TlNaCdO2 (C2/m)

This crystal was derived from RbNaCdO2 (C2/m) by replacing Rb by Tl.

The geometry is from HSE06 (our DFT code, 420 eV cutoff) under symmetry constraints. Single-point runs followed with mBJ (VASP). Values from r2SCAN (our DFT code) and the machine-learned potential MACE-MPA-0 follow a separate relaxation.

Computing times, on virtual CPUs of a shared AMD EPYC server
Method | k-points | One run
HSE06 (our DFT code) | 4×4×4 | 63 s on 2 CPUs
r2SCAN (our DFT code) | 7×7×7 | 2.1 min on 1 CPU
mBJ (VASP) | 7×7×7 | not given
MVS (VASP) | 7×7×7 | not given
B3LYP (our DFT code) | 4×4×4 | 63 s on 2 CPUs
MACE-MPA-0 | n/a | under 1 s on 1 CPU
One run is the wall time to compute the 10-atom cell from scratch, at fixed geometry with those k-points, plus any analysis of its bands, orbitals and charges, which differs between methods. Semilocal runs correct the energies, forces and stresses of HSE06 (our DFT code) and B3LYP (our DFT code) for a coarse k-mesh, and a single run's time leaves them out.

Spin-orbit coupling is left out of the properties listed below, though the crystal holds Tl. The HSE06 k-mesh is coarse, which can put its gap about 0.05 eV off.

Property | Method and value
Band gap (eV) | HSE06 gives 1.68, r2SCAN gives 1.30, mBJ gives 1.92
Formation energy (eV/atom) | HSE06 gives −0.881, r2SCAN gives −1.047, MACE-MPA-0 gives −1.035
Volume per atom (Å³) | HSE06 gives 18.41, r2SCAN gives 17.97, MACE-MPA-0 gives 18.99
Harmonic-mean electron mass (m_e) | r2SCAN gives 0.329
Highest TO phonon at Γ (cm⁻¹) | HSE06 gives 511, r2SCAN gives 511, MACE-MPA-0 gives 467

Local-orbital LDA in the program CP2K disagrees on the band gap, giving 0.78 eV.

At 0 K, HSE06 finds no imaginary vibration at the zone centre, though PBEsol in our DFT code finds it unstable against strain.

data_TlNaCdO2
_symmetry_space_group_name_H-M 'C2/m'
_symmetry_Int_Tables_number 12
_cell_length_a 12.761
_cell_length_b 3.547
_cell_length_c 9.453
_cell_angle_alpha 90
_cell_angle_beta 120.59
_cell_angle_gamma 90
loop_
_atom_site_label
_atom_site_fract_x
_atom_site_fract_y
_atom_site_fract_z
O1 0.1238 0 0.4934
O2 0.3681 0 0.1412
Na1 0.3387 0 0.6144
Tl1 0.1566 0 0.0654
Cd1 0.0746 0 0.6799

Na has 3 O at 2.21 to 2.37 Å; Tl has 3 O at 2.41 to 2.54 Å; Cd has 4 O at 2.15 to 2.30 Å.